Computed properties of RuN3O3Br (P63mc)

This crystal was derived from FeN3O3Br (P63mc) by replacing Fe by Ru.

VASP relaxed the cell in HSE06+D3, with PBE PAW potentials (N, O, Br, Ru_pv), a 520 eV cutoff, Gaussian smearing of 0.02 eV, 25% exact exchange screened at 0.2 1/Å, and energies, forces and stresses corrected to twice the k-points along each axis by r2SCAN's change. A copy was also relaxed with r2SCAN+D3(BJ) (our DFT code).

Computing times, on virtual CPUs of a shared AMD EPYC server
Method | k-points | One run
HSE06+D3 (VASP) | 2×2×3 | not given
r2SCAN+D3(BJ) (our DFT code) | 4×4×5 | 42 s on 1 CPU
r2SCAN+rVV10 (VASP) | 4×4×5 | not given
HISS (our DFT code) | 2×2×3 | 76 s on 1 CPU
PBEsol+DMFT (w2dynamics) | 6×6×6 | not given
One run is the wall time to compute the 16-atom cell from scratch, at fixed geometry with those k-points, plus any analysis of its bands, orbitals and charges, which differs between methods. Semilocal runs correct the energies, forces and stresses of HSE06+D3 (VASP) and HISS (our DFT code) for a coarse k-mesh, and a single run's time leaves them out. DMFT's k-points and times are for primitive cells, which can have fewer atoms, and one run covers its bands and all the iterations of its loop.

A machine-learned potential finds that this structure, once disturbed, distorts and gains at least 6 meV per atom. The formation energy's elemental references include the Br2 molecule. HSE06+D3 (VASP): In tests on layered crystals, this functional mostly had a layer's own lattice within 1%, but put the layers 2 to 3% too far apart. The HSE06+D3 k-mesh is coarse, which can put its gap about 0.05 eV off.

The crystal is hexagonal (P63mc). Its primitive cell in POSCAR format:
RuN3O3Br
1.0
7.3537 0 0
-3.6768 6.3685 0
0 0 6.5457
N O Ru Br
6 6 2 2
Direct
0.2038 0.7962 0.1032
0.4076 0.2038 0.6032
0.2038 0.4076 0.1032
0.7962 0.2038 0.6032
0.5924 0.7962 0.1032
0.7962 0.5924 0.6032
0.1382 0.8618 0.2252
0.2764 0.1382 0.7252
0.1382 0.2764 0.2252
0.8618 0.1382 0.7252
0.7236 0.8618 0.2252
0.8618 0.7236 0.7252
0.3333 0.6667 0.9982
0.6667 0.3333 0.4982
0.3333 0.6667 0.6149
0.6667 0.3333 0.1149

Property | Method and value
Band gap (eV) | HSE06+D3 gives 2.15, r2SCAN+D3(BJ) gives 1.27
Formation energy (eV/atom) | r2SCAN+D3(BJ) gives −0.158
Volume per atom (Å³) | HSE06+D3 gives 19.16, r2SCAN+D3(BJ) gives 18.40

In HSE06+D3 the gap is nearly direct; the valence edge is mainly Br p, Ru d and O p; the conduction edge is mainly N p and O p. Dynamical mean-field theory (PBEsol+DMFT in w2dynamics; U = 4.8 eV and J = 0.62 eV on Ru d; a static U of 3 eV on Br p and 6 eV on N p and 8 eV on O p) describes the paramagnet at 600 K. Such results depend on U and J, and a gap is typically 0.6 eV off. The paramagnet is an insulator, whose states are 25% Ru d just below the gap and 12% just above. It has a gap of about 1.6 eV and no large unscreened d moment.

At 0 K, rVV10 in our DFT code finds almost no stiffness against one strain.